Relaxed structures: Ga3Al2N4P

In Ga3Al2N4P, one Al atom in 6 (site 1 of 2) was replaced by Mg or Hg. All runs used one cell of 30 atoms, in which the atoms and the lattice relaxed.

Ga3Al2N4P (Cm), relaxed in r2SCAN:
{"group": "Cm", "cell": {"a": 10.859, "b": 3.284, "c": 8.047, "beta": 120.27}, "sites": [["Al", "2a", 0.2025, 0, 0.8069], ["Al", "2a", 0.4075, 0, 0.5963], ["Ga", "2a", 0.1299, 0.5, 0.4495], ["Ga", "2a", 0.2735, 0.5, 0.1939], ["Ga", "2a", 0.4876, 0.5, 0.9579], ["N", "2a", 0.1088, 0.5, 0.6783], ["N", "2a", 0.1893, 0, 0.0355], ["N", "2a", 0.3163, 0.5, 0.4656], ["N", "2a", 0.3848, 0, 0.8175], ["P", "2a", 0.4997, 0.5, 0.2485]]}

Ga3Al2N4P (Cm), relaxed in r2SCAN+D3(BJ)-ATM:
{"group": "Cm", "cell": {"a": 10.832, "b": 3.277, "c": 8.026, "beta": 120.32}, "sites": [["Al", "2a", 0.2025, 0, 0.8071], ["Al", "2a", 0.4076, 0, 0.5962], ["Ga", "2a", 0.1301, 0.5, 0.4497], ["Ga", "2a", 0.2733, 0.5, 0.1938], ["Ga", "2a", 0.4875, 0.5, 0.9577], ["N", "2a", 0.1089, 0.5, 0.6786], ["N", "2a", 0.1893, 0, 0.0357], ["N", "2a", 0.3165, 0.5, 0.4656], ["N", "2a", 0.3847, 0, 0.8173], ["P", "2a", 0.4997, 0.5, 0.2484]]}

Mg substituting for Al (site 1 of 2) in Ga3Al2N4P (Cm), 1 in 6, spin-polarized, relaxed in r2SCAN:
30
Lattice="5.4844 -4.8325 -0.0158 5.4844 4.8325 -0.0158 -4.0089 0 7.0884" pbc="T T T"
Ga 5.4 -1.622 0.316
Ga -0.085 0.011 0.332
Ga 5.454 1.611 0.271
N 5.854 -3.222 1.288
N 6.009 0.001 1.271
Al 7.968 0.006 1.342
Mg 2.469 1.611 1.309
N 6.009 3.221 1.271
Al 2.483 -1.617 1.357
N 2.97 -3.222 2.298
N 3.043 -0.114 2.338
N 3.043 3.336 2.338
Al 4.873 -0.015 2.837
Al 4.873 3.237 2.837
Al 4.845 -3.222 2.853
Ga 1.82 -3.222 3.849
N 5.391 -1.608 3.78
N -0.094 -0.003 3.796
Ga 1.855 -0.015 3.833
N 5.369 1.611 3.773
Ga 1.855 3.236 3.833
P 2.523 1.611 5.32
P 2.491 -1.626 5.372
P -2.994 0.015 5.388
Ga 4.779 -1.621 5.672
Ga -0.705 0.01 5.688
Ga 4.765 1.611 5.682
N -0.355 1.611 6.706
N -0.478 -1.606 6.817
N 5.006 -0.005 6.801

Mg substituting for Al (site 1 of 2) in Ga3Al2N4P (Cm), 1 in 6, spin-polarized, relaxed in PBEsol:
30
Lattice="5.4843 -4.8275 -0.0151 5.4843 4.8275 -0.0151 -4.008 0 7.0888" pbc="T T T"
Ga 5.398 -1.62 0.32
Ga -0.086 0.011 0.336
Ga 5.454 1.609 0.275
N 5.855 -3.218 1.293
N 6.008 0.001 1.275
Al 7.964 0.006 1.337
Mg 2.466 1.609 1.303
N 6.008 3.218 1.275
Al 2.48 -1.615 1.352
N 2.97 -3.218 2.295
N 3.042 -0.112 2.335
N 3.042 3.33 2.335
Al 4.871 -0.014 2.841
Al 4.871 3.233 2.841
Al 4.84 -3.218 2.859
Ga 1.82 -3.218 3.845
N 5.391 -1.606 3.785
N -0.093 -0.004 3.801
Ga 1.855 -0.015 3.831
N 5.369 1.609 3.779
Ga 1.855 3.233 3.831
P 2.527 1.609 5.325
P 2.493 -1.625 5.376
P -2.991 0.016 5.391
Ga 4.785 -1.618 5.672
Ga -0.699 0.009 5.687
Ga 4.772 1.609 5.681
N -0.353 1.609 6.705
N -0.476 -1.604 6.813
N 5.008 -0.005 6.797

Mg substituting for Al (site 1 of 2) in Ga3Al2N4P (Cm), 1 in 6, spin-polarized, relaxed in r2SCAN+D3(BJ)-ATM:
30
Lattice="5.471 -4.8197 -0.0167 5.471 4.8197 -0.0167 -4.0003 0 7.0704" pbc="T T T"
Ga 5.387 -1.617 0.315
Ga -0.084 0.011 0.332
Ga 5.441 1.607 0.271
N 5.841 -3.213 1.285
N 5.995 0.001 1.269
Al 7.948 0.006 1.335
Mg 2.463 1.607 1.303
N 5.995 3.212 1.269
Al 2.477 -1.612 1.352
N 2.963 -3.213 2.29
N 3.035 -0.112 2.329
N 3.035 3.326 2.329
Al 4.831 -3.213 2.846
Al 4.86 -0.015 2.829
Al 4.86 3.228 2.829
Ga 1.815 -3.213 3.838
N 5.375 -1.603 3.77
N -0.096 -0.003 3.787
Ga 1.849 -0.014 3.821
N 5.354 1.607 3.763
Ga 1.849 3.227 3.821
P 2.516 1.607 5.307
P 2.483 -1.621 5.358
P -2.988 0.014 5.374
Ga 4.767 -1.616 5.657
Ga -0.704 0.009 5.673
Ga 4.754 1.607 5.665
N -0.356 1.607 6.689
N -0.478 -1.602 6.798
N 4.993 -0.005 6.782

Hg substituting for Al (site 1 of 2) in Ga3Al2N4P (Cm), 1 in 6, spin-polarized, relaxed in r2SCAN:
30
Lattice="5.5251 -4.8554 -0.0044 5.5251 4.8554 -0.0044 -4.024 0 7.1319" pbc="T T T"
Ga 5.404 -1.608 0.315
Ga -0.122 -0.011 0.319
Ga 5.54 1.618 0.271
N 5.714 -3.237 1.279
N 6.054 -0.002 1.284
Hg 2.432 1.618 1.271
N 6.054 3.239 1.284
Al 2.499 -1.637 1.374
Al 8.024 0.018 1.369
N 2.973 -3.237 2.329
N 3.118 -0.247 2.458
N 3.118 3.484 2.458
Al 4.856 -3.237 2.913
Al 4.945 -0.025 2.874
Al 4.945 3.262 2.874
N 5.47 -1.617 3.815
N -0.056 -0.001 3.819
N 5.423 1.618 3.809
Ga 1.831 -3.237 3.879
Ga 1.896 -0.032 3.908
Ga 1.896 3.269 3.908
P 2.521 -1.672 5.436
P -3.004 0.054 5.441
P 2.582 1.618 5.352
Ga 4.824 -1.615 5.696
Ga -0.702 -0.004 5.701
Ga 4.815 1.618 5.73
N -0.233 1.618 6.635
N -0.491 -1.602 6.855
N 5.035 -0.017 6.85

Hg substituting for Al (site 1 of 2) in Ga3Al2N4P (Cm), 1 in 6, spin-polarized, relaxed in PBEsol:
30
Lattice="5.5207 -4.8476 -0.003 5.5207 4.8476 -0.003 -4.019 0 7.1295" pbc="T T T"
Ga 5.401 -1.607 0.318
Ga -0.119 -0.009 0.321
Ga 5.535 1.616 0.276
N 5.724 -3.232 1.285
N 6.048 -0.002 1.286
Hg 2.433 1.616 1.276
N 6.048 3.233 1.286
Al 2.493 -1.631 1.365
Al 8.014 0.015 1.362
N 2.974 -3.232 2.321
N 3.112 -0.238 2.453
N 3.112 3.47 2.453
Al 4.85 -3.232 2.918
Al 4.938 -0.023 2.878
Al 4.938 3.255 2.878
N 5.464 -1.614 3.819
N -0.056 -0.002 3.822
N 5.418 1.616 3.813
Ga 1.831 -3.232 3.869
Ga 1.894 -0.033 3.908
Ga 1.894 3.264 3.908
P 2.523 -1.675 5.437
P -2.998 0.059 5.44
P 2.581 1.616 5.355
Ga 4.824 -1.613 5.697
Ga -0.696 -0.003 5.7
Ga 4.82 1.616 5.728
N -0.238 1.616 6.644
N -0.486 -1.6 6.848
N 5.035 -0.016 6.845

Hg substituting for Al (site 1 of 2) in Ga3Al2N4P (Cm), 1 in 6, spin-polarized, relaxed in r2SCAN+D3(BJ)-ATM:
30
Lattice="5.5119 -4.8418 -0.0047 5.5119 4.8418 -0.0047 -4.0147 0 7.1145" pbc="T T T"
Ga 5.391 -1.603 0.314
Ga -0.121 -0.011 0.319
Ga 5.528 1.614 0.271
N 5.701 -3.228 1.277
N 6.04 -0.002 1.282
Hg 2.426 1.614 1.266
N 6.04 3.229 1.282
Al 2.492 -1.632 1.369
Al 8.004 0.018 1.364
N 2.966 -3.228 2.322
N 3.111 -0.245 2.451
N 3.111 3.473 2.451
Al 4.843 -3.228 2.907
Al 4.932 -0.025 2.867
Al 4.932 3.253 2.867
N 5.455 -1.613 3.806
N -0.057 -0.001 3.81
N 5.409 1.614 3.799
Ga 1.827 -3.228 3.868
Ga 1.891 -0.031 3.898
Ga 1.891 3.259 3.898
P 2.576 1.614 5.339
P 2.515 -1.668 5.423
P -2.997 0.054 5.428
Ga 4.812 -1.61 5.682
Ga -0.7 -0.004 5.686
Ga 4.806 1.614 5.715
N -0.232 1.614 6.618
N -0.49 -1.597 6.837
N 5.022 -0.017 6.833
